Relaxed structures: Pd9GaSn2

The amount of Zn in Pd9GaSn2 was varied, by putting it in place of one Pd atom (site 4 of 4) in cells of 48, 24 and 12 atoms. In each cell the atoms and the lattice relaxed.

Pd9GaSn2 (P4/mmm), relaxed in PBEsol (our DFT code):
{"group": "P4/mmm", "cell": {"a": 3.945, "c": 11.764}, "sites": [["Ga", "1c", 0.5, 0.5, 0], ["Pd", "1a", 0, 0, 0], ["Pd", "2e", 0, 0.5, 0.5], ["Pd", "2g", 0, 0, 0.3303], ["Pd", "4i", 0, 0.5, 0.1592], ["Sn", "2h", 0.5, 0.5, 0.3282]]}

Pd9GaSn2 (P4/mmm), relaxed in AM05 (Quantum ESPRESSO):
{"group": "P4/mmm", "cell": {"a": 3.944, "c": 11.753}, "sites": [["Ga", "1c", 0.5, 0.5, 0], ["Pd", "1a", 0, 0, 0], ["Pd", "2e", 0, 0.5, 0.5], ["Pd", "2g", 0, 0, 0.3303], ["Pd", "4i", 0, 0.5, 0.1593], ["Sn", "2h", 0.5, 0.5, 0.3284]]}

Pd9GaSn2 (P4/mmm), relaxed in SCAN (VASP):
{"group": "P4/mmm", "cell": {"a": 3.959, "c": 11.783}, "sites": [["Ga", "1c", 0.5, 0.5, 0], ["Pd", "1a", 0, 0, 0], ["Pd", "2e", 0, 0.5, 0.5], ["Pd", "2g", 0, 0, 0.3303], ["Pd", "4i", 0, 0.5, 0.1595], ["Sn", "2h", 0.5, 0.5, 0.3282]]}

Pd9GaSn2 (P4/mmm), relaxed in HISS (our DFT code):
{"group": "P4/mmm", "cell": {"a": 3.968, "c": 11.787}, "sites": [["Ga", "1c", 0.5, 0.5, 0], ["Pd", "1a", 0, 0, 0], ["Pd", "2e", 0, 0.5, 0.5], ["Pd", "2g", 0, 0, 0.3307], ["Pd", "4i", 0, 0.5, 0.1604], ["Sn", "2h", 0.5, 0.5, 0.3279]]}

Pd9GaSn2 (P4/mmm), relaxed in HSE06 (our DFT code):
{"group": "P4/mmm", "cell": {"a": 3.979, "c": 11.789}, "sites": [["Ga", "1c", 0.5, 0.5, 0], ["Pd", "1a", 0, 0, 0], ["Pd", "2e", 0, 0.5, 0.5], ["Pd", "2g", 0, 0, 0.3306], ["Pd", "4i", 0, 0.5, 0.1601], ["Sn", "2h", 0.5, 0.5, 0.328]]}

Pd9GaSn2 (P4/mmm), relaxed in optB88-vdW (CP2K):
{"group": "P4/mmm", "cell": {"a": 4.043, "c": 11.997}, "sites": [["Ga", "1c", 0.5, 0.5, 0], ["Pd", "1a", 0, 0, 0], ["Pd", "2e", 0, 0.5, 0.5], ["Pd", "2g", 0, 0, 0.3293], ["Pd", "4i", 0, 0.5, 0.157], ["Sn", "2h", 0.5, 0.5, 0.3274]]}

Zn substituting for Pd (site 4 of 4) in Pd9GaSn2 (P4/mmm), 2.78% Zn, relaxed in r2SCAN (our DFT code):
48
Lattice="0 7.8119 0 -8.0509 0 0 4.0255 -3.9059 11.9035" pbc="T T T"
Pd -4.025 0.086 0.011
Pd 0 0.412 0.021
Pd 0 3.494 0.021
Pd -4.025 3.82 0.011
Ga -5.959 5.859 0.015
Ga -2.092 5.859 0.015
Pd 0 5.859 1.619
Pd -4.025 5.859 1.811
Pd -6.065 0.056 1.9
Pd -1.986 0.056 1.9
Pd -6.065 3.85 1.9
Pd -1.986 3.85 1.9
Pd -4.025 1.953 2.025
Zn 0 1.953 2.021
Sn -6.13 5.859 3.841
Sn -1.921 5.859 3.841
Pd -4.025 -0.173 3.946
Pd 0 0.08 3.887
Pd 0 3.825 3.887
Pd -4.025 4.079 3.946
Sn -5.931 1.953 3.992
Sn -2.12 1.953 3.992
Pd -6.038 -0.017 5.948
Pd -2.013 -0.017 5.948
Pd -4.025 1.953 5.86
Pd -6.038 3.923 5.948
Pd -2.013 3.923 5.948
Pd 0 5.859 5.895
Pd 0 1.953 5.957
Pd -4.025 -1.953 6.129
Sn -2.003 -1.953 7.968
Sn 2.003 -1.953 7.968
Pd 0 -0.004 7.96
Pd -4.025 0.234 8
Sn -1.949 1.953 8.023
Sn 1.949 1.953 8.023
Pd -4.025 3.672 8
Pd 0 3.91 7.96
Pd -4.025 -1.953 9.696
Pd 0 -1.953 9.92
Pd -2.031 0.012 10.026
Pd 2.031 0.012 10.026
Pd -2.031 3.894 10.026
Pd 2.031 3.894 10.026
Pd 0 1.953 10.057
Pd -4.025 1.953 10.406
Ga -1.884 -1.953 11.829
Ga 1.884 -1.953 11.829

Zn substituting for Pd (site 4 of 4) in Pd9GaSn2 (P4/mmm), 2.78% Zn, relaxed in PBEsol (our DFT code):
48
Lattice="0 7.7945 0 -7.9547 0 0 3.9773 -3.8972 11.8106" pbc="T T T"
Pd -3.977 0.03 0.009
Pd 0 0.287 0.027
Pd 0 3.611 0.027
Pd -3.977 3.867 0.009
Ga -5.925 5.846 0.017
Ga -2.03 5.846 0.017
Pd 0 5.846 1.71
Pd -5.987 0.054 1.889
Pd -1.968 0.054 1.889
Pd -3.977 1.949 1.941
Pd -5.987 3.843 1.889
Pd -1.968 3.843 1.889
Pd -3.977 5.846 1.853
Zn 0 1.949 1.956
Sn -6.027 5.846 3.833
Sn -1.928 5.846 3.833
Pd -3.977 -0.093 3.907
Pd 0 0.075 3.862
Pd 0 3.822 3.862
Pd -3.977 3.99 3.907
Sn -5.875 1.949 3.956
Sn -2.079 1.949 3.956
Pd -1.984 -0.015 5.901
Pd 1.984 -0.015 5.901
Pd -3.977 1.949 5.87
Pd 0 1.949 5.918
Pd -1.984 3.912 5.901
Pd 1.984 3.912 5.901
Pd 0 5.846 5.86
Pd -3.977 -1.949 5.985
Sn -1.994 -1.949 7.913
Sn 1.994 -1.949 7.913
Pd 0 -0.011 7.901
Pd -3.977 0.132 7.92
Pd -3.977 3.765 7.92
Pd 0 3.908 7.901
Sn -1.958 1.949 7.957
Sn 1.958 1.949 7.957
Pd -3.977 -1.949 9.727
Pd 0 -1.949 9.88
Pd -2.001 0.01 9.941
Pd 2.001 0.01 9.941
Pd 0 1.949 9.945
Pd -2.001 3.887 9.941
Pd 2.001 3.887 9.941
Pd -3.977 1.949 10.178
Ga -1.888 -1.949 11.742
Ga 1.888 -1.949 11.742

Zn substituting for Pd (site 4 of 4) in Pd9GaSn2 (P4/mmm), 2.78% Zn, relaxed in HSE06 (our DFT code):
48
Lattice="0 7.7992 0 -8.0566 0 0 4.0283 -3.8996 11.9097" pbc="T T T"
Pd -4.028 0.118 0.012
Pd 0 0.399 0.017
Pd 0 3.501 0.017
Pd -4.028 3.781 0.012
Ga -5.98 5.849 0.014
Ga -2.077 5.849 0.014
Pd 0 5.849 1.652
Pd -4.028 5.849 1.781
Pd -6.068 0.063 1.908
Pd -1.989 0.063 1.908
Pd -6.068 3.836 1.908
Pd -1.989 3.836 1.908
Zn 0 1.95 2.011
Pd -4.028 1.95 2.068
Sn -6.146 5.849 3.842
Sn -1.91 5.849 3.842
Pd 0 0.093 3.894
Pd 0 3.806 3.894
Pd -4.028 -0.207 3.953
Sn -5.921 1.95 4.01
Sn -2.136 1.95 4.01
Pd -4.028 4.107 3.953
Pd -4.028 1.95 5.852
Pd 0 5.849 5.897
Pd -6.041 -0.019 5.952
Pd -2.016 -0.019 5.952
Pd 0 1.95 5.962
Pd -6.041 3.918 5.952
Pd -2.016 3.918 5.952
Pd -4.028 -1.95 6.166
Sn -2.004 -1.95 7.972
Sn 2.004 -1.95 7.972
Pd 0 0.005 7.961
Pd -4.028 0.253 8.002
Sn -1.943 1.95 8.029
Sn 1.943 1.95 8.029
Pd -4.028 3.647 8.002
Pd 0 3.895 7.961
Pd -4.028 -1.95 9.686
Pd 0 -1.95 9.896
Pd -2.029 0.012 10.021
Pd 2.029 0.012 10.021
Pd -2.029 3.888 10.021
Pd 2.029 3.888 10.021
Pd 0 1.95 10.08
Pd -4.028 1.95 10.393
Ga -1.891 -1.95 11.815
Ga 1.891 -1.95 11.815

Zn substituting for Pd (site 4 of 4) in Pd9GaSn2 (P4/mmm), 5.56% Zn, relaxed in r2SCAN (our DFT code):
24
Lattice="-4.0289 3.888 0 -4.0289 -3.888 0 0 -3.888 11.9188" pbc="T T T"
Pd -4.029 -3.636 0.046
Pd -4.029 -0.252 0.046
Pd -4.029 1.944 1.786
Pd -6.043 0 1.911
Pd -2.014 0 1.911
Zn -4.029 -1.944 1.96
Pd -4.029 -3.772 3.877
Pd -4.029 -0.116 3.877
Sn -6.192 -1.944 3.969
Sn -1.866 -1.944 3.969
Pd -4.029 -1.944 5.929
Pd -6.043 0 5.946
Pd -2.014 0 5.946
Pd -4.029 -5.832 5.999
Pd -4.029 -3.802 7.976
Sn -6.04 -1.944 8.016
Sn -2.017 -1.944 8.016
Pd -4.029 -0.086 7.976
Pd -4.029 -5.832 9.851
Pd -6.043 -3.888 10.05
Pd -2.014 -3.888 10.05
Pd -4.029 -1.944 10.172
Ga -5.965 -1.944 11.872
Ga -2.093 -1.944 11.872

Zn substituting for Pd (site 4 of 4) in Pd9GaSn2 (P4/mmm), 5.56% Zn, relaxed in PBEsol (our DFT code):
24
Lattice="-3.99 3.8609 0 -3.99 -3.8609 0 0 -3.8609 11.8698" pbc="T T T"
Pd -3.99 -3.682 0.042
Pd -3.99 -0.179 0.042
Pd -3.99 1.93 1.837
Zn -3.99 -1.93 1.915
Pd -5.985 0 1.903
Pd -1.995 0 1.903
Pd -3.99 -3.729 3.87
Pd -3.99 -0.132 3.87
Sn -6.122 -1.93 3.951
Sn -1.858 -1.93 3.951
Pd -3.99 -1.93 5.936
Pd -5.985 0 5.923
Pd -1.995 0 5.923
Pd -3.99 -5.791 5.951
Pd -3.99 -3.82 7.942
Pd -3.99 -0.041 7.942
Sn -5.979 -1.93 7.983
Sn -2.001 -1.93 7.983
Pd -3.99 -5.791 9.871
Pd -5.985 -3.861 10.002
Pd -1.995 -3.861 10.002
Pd -3.99 -1.93 10.06
Ga -5.897 -1.93 11.82
Ga -2.083 -1.93 11.82

Zn substituting for Pd (site 4 of 4) in Pd9GaSn2 (P4/mmm), 5.56% Zn, relaxed in HSE06 (our DFT code):
24
Lattice="-4.026 3.8809 0 -4.026 -3.8809 0 0 -3.8809 11.9446" pbc="T T T"
Pd -4.026 -3.652 0.042
Pd -4.026 -0.228 0.042
Pd -4.026 1.94 1.825
Zn -4.026 -1.94 1.948
Pd -6.039 0 1.922
Pd -2.013 0 1.922
Pd -4.026 -3.741 3.893
Pd -4.026 -0.14 3.893
Sn -6.207 -1.94 3.99
Sn -1.845 -1.94 3.99
Pd -4.026 -5.821 6.006
Pd -4.026 -1.94 5.963
Pd -6.039 0 5.959
Pd -2.013 0 5.959
Pd -4.026 -3.811 7.989
Sn -6.034 -1.94 8.037
Sn -2.018 -1.94 8.037
Pd -4.026 -0.07 7.989
Pd -4.026 -5.821 9.882
Pd -6.039 -3.881 10.06
Pd -2.013 -3.881 10.06
Pd -4.026 -1.94 10.157
Ga -5.938 -1.94 11.885
Ga -2.114 -1.94 11.885

Zn substituting for Pd (site 4 of 4) in Pd9GaSn2 (P4/mmm), 11.1% Zn, relaxed in r2SCAN (our DFT code):
12
Lattice="4.0608 0 0 0 3.842 0 0 0 11.9448" pbc="T T T"
Pd 0 0 0.088
Pd 2.03 0 1.917
Zn 0 1.921 1.871
Pd 0 0 3.836
Sn 2.03 1.921 4.051
Pd 2.03 0 5.979
Pd 0 1.921 5.962
Pd 0 0 7.997
Sn 2.03 1.921 8.04
Pd 0 1.921 10.038
Pd 2.03 0 10.072
Ga 2.03 1.921 11.817

Zn substituting for Pd (site 4 of 4) in Pd9GaSn2 (P4/mmm), 11.1% Zn, relaxed in PBEsol (our DFT code):
12
Lattice="4.0245 0 0 0 3.8291 0 0 0 11.8535" pbc="T T T"
Pd 0 0 0.079
Pd 2.012 0 1.904
Zn 0 1.915 1.859
Pd 0 0 3.821
Sn 2.012 1.915 4.016
Pd 2.012 0 5.932
Pd 0 1.915 5.921
Pd 0 0 7.936
Sn 2.012 1.915 7.975
Pd 2.012 0 9.989
Pd 0 1.915 9.96
Ga 2.012 1.915 11.728

Zn substituting for Pd (site 4 of 4) in Pd9GaSn2 (P4/mmm), 11.1% Zn, relaxed in AM05 (Quantum ESPRESSO):
12
Lattice="4.0181 0 0 0 3.8278 0 0 0 11.8542" pbc="T T T"
Pd 0 0 0.076
Pd 2.009 0 1.905
Zn 0 1.914 1.861
Pd 0 0 3.824
Sn 2.009 1.914 4.011
Pd 2.009 0 5.931
Pd 0 1.914 5.923
Pd 0 0 7.936
Sn 2.009 1.914 7.973
Pd 2.009 0 9.989
Pd 0 1.914 9.959
Ga 2.009 1.914 11.735

Zn substituting for Pd (site 4 of 4) in Pd9GaSn2 (P4/mmm), 11.1% Zn, relaxed in SCAN (VASP):
12
Lattice="4.0325 0 0 0 3.8358 0 0 0 11.8945" pbc="T T T"
Pd 0 0 0.085
Pd 2.016 0 1.913
Zn 0 1.918 1.867
Pd 0 0 3.824
Sn 2.016 1.918 4.036
Pd 2.016 0 5.949
Pd 0 1.918 5.939
Pd 0 0 7.96
Sn 2.016 1.918 8.006
Pd 2.016 0 10.029
Pd 0 1.918 9.99
Ga 2.016 1.918 11.769

Zn substituting for Pd (site 4 of 4) in Pd9GaSn2 (P4/mmm), 11.1% Zn, relaxed in HISS (our DFT code):
12
Lattice="4.0597 0 0 0 3.8143 0 0 0 11.971" pbc="T T T"
Pd 0 0 0.089
Pd 2.03 0 1.933
Zn 0 1.907 1.884
Pd 0 0 3.848
Sn 2.03 1.907 4.089
Pd 2.03 0 5.999
Pd 0 1.907 5.976
Pd 0 0 8.011
Sn 2.03 1.907 8.057
Pd 0 1.907 10.049
Pd 2.03 0 10.075
Ga 2.03 1.907 11.815

Zn substituting for Pd (site 4 of 4) in Pd9GaSn2 (P4/mmm), 11.1% Zn, relaxed in HSE06 (our DFT code):
12
Lattice="4.0618 0 0 0 3.835 0 0 0 11.983" pbc="T T T"
Pd 0 0 0.084
Pd 2.031 0 1.934
Zn 0 1.918 1.884
Pd 0 0 3.857
Sn 2.031 1.918 4.092
Pd 2.031 0 6.006
Pd 0 1.918 5.986
Pd 0 0 8.02
Sn 2.031 1.918 8.065
Pd 2.031 0 10.085
Pd 0 1.918 10.06
Ga 2.031 1.918 11.826

Zn substituting for Pd (site 4 of 4) in Pd9GaSn2 (P4/mmm), 11.1% Zn, relaxed in optB88-vdW (CP2K):
12
Lattice="4.1296 0 0 0 3.9104 0 0 0 12.1467" pbc="T T T"
Pd 0 0 0.087
Pd 2.065 0 1.922
Zn 0 1.955 1.891
Pd 0 0 3.887
Sn 2.065 1.955 4.123
Pd 2.065 0 6.086
Pd 0 1.955 6.067
Pd 0 0 8.14
Sn 2.065 1.955 8.18
Pd 0 1.955 10.226
Pd 2.065 0 10.265
Ga 2.065 1.955 12.006
